NdCo9Ga4 (I4/mcm)

The starting structure is Materials Project mp-1193230.

Method
VASP relaxed the atoms and the lattice in PBE, with PBE PAW potentials (Co, Ga_d, Nd_3), a 520 eV cutoff, Gaussian smearing of 0.1 eV and 5×5×5 k-points along the computed cell's own vectors. The spins are collinear and spin–orbit coupling is left out, so no moment has an orbital part. An atom's moment is the part within a sphere round it, so the atoms' moments needn't add up to the cell's. In a test, such moments on V to Ni lay typically 0.2 to 0.4 μB from measured ordered moments.

Computing times, on virtual CPUs of a shared Intel Xeon server
Method | k-points | Work | Runs | Total CPU time
PBE (VASP) | 5×5×5 | 1 cell of 28 atoms, relaxed | 2 | 3.5 h
A total includes any relaxation, mostly from another method's geometry, and further runs for band edges, spin states, other properties or references, whose cells and meshes can differ.

The 4f electrons of Nd are frozen in the core, as in Nd³⁺, so no computed moment includes theirs. By Hund's rules the free ion has 3.27 μB, from spin and orbit together, and a crystal's field can lower that. The PBE formation energy is against the pure elements, each relaxed by the same method, and has no fitted corrections. In a test on known compounds, such values lay typically 0.05 eV per atom from measured enthalpies, and over 0.18 in one case of ten. It doesn't show whether the crystal is stable against other compounds.

Results
Net spin moment of the 28-atom cell, without the 4f electrons of Nd: PBE gives 16.77 μB
Formation energy: PBE gives −0.225 eV/atom
Volume: PBE gives 13.33 Å³ per atom

In PBE the state given has parallel spins, and no gap or one of under 0.1 eV. Its spins started with sizes of 2.5 μB on Co. The crystal was relaxed from a start with parallel spins. No other order was tried, so the true one is left open. The relaxation kept the symmetry of the atoms and their starting spins. Any distortions of under 0.02 Å were then averaged out.

Structure
The crystal is tetragonal (I4/mcm). Its 28-atom cell in JSON:
{"lattice_angstrom": [[-3.9889, 3.9889, 5.8658], [3.9889, -3.9889, 5.8658], [3.9889, 3.9889, -5.8658]], "species": ["Co", "Co", "Co", "Co", "Co", "Co", "Co", "Co", "Co", "Co", "Co", "Co", "Co", "Co", "Co", "Co", "Co", "Co", "Ga", "Ga", "Ga", "Ga", "Ga", "Ga", "Ga", "Ga", "Nd", "Nd"], "fractional": [[0.0611, 0.1983, 0.2593], [0.9389, 0.8017, 0.7407], [0.5611, 0.3017, 0.8628], [0.4389, 0.6983, 0.1372], [0.8017, 0.0611, 0.8628], [0.1983, 0.9389, 0.1372], [0.6983, 0.5611, 0.2593], [0.3017, 0.4389, 0.7407], [0.4387, 0.9387, 0.7264], [0.2124, 0.7124, 0.2736], [0.9387, 0.2124, 0.5], [0.7124, 0.4387, 0.5], [0.5613, 0.0613, 0.2736], [0.7876, 0.2876, 0.7264], [0.0613, 0.7876, 0.5], [0.2876, 0.5613, 0.5], [0.0, 0.5, 0.5], [0.5, 0.0, 0.5], [0.0539, 0.5539, 0.8602], [0.6937, 0.1937, 0.1398], [0.5539, 0.6937, 0.5], [0.1937, 0.0539, 0.5], [0.9461, 0.4461, 0.1398], [0.3063, 0.8063, 0.8602], [0.4461, 0.3063, 0.5], [0.8063, 0.9461, 0.5], [0.75, 0.75, 0.0], [0.25, 0.25, 0.0]]}

Spin moments in μB, without the 4f electrons of Nd, in the same order of atoms:
PBE: 1.32 1.32 1.32 1.32 1.32 1.32 1.32 1.32 0.74 0.74 0.74 0.74 0.74 0.74 0.74 0.74 0.89 0.89 −0.07 −0.07 −0.07 −0.07 −0.07 −0.07 −0.07 −0.07 −0.10 −0.10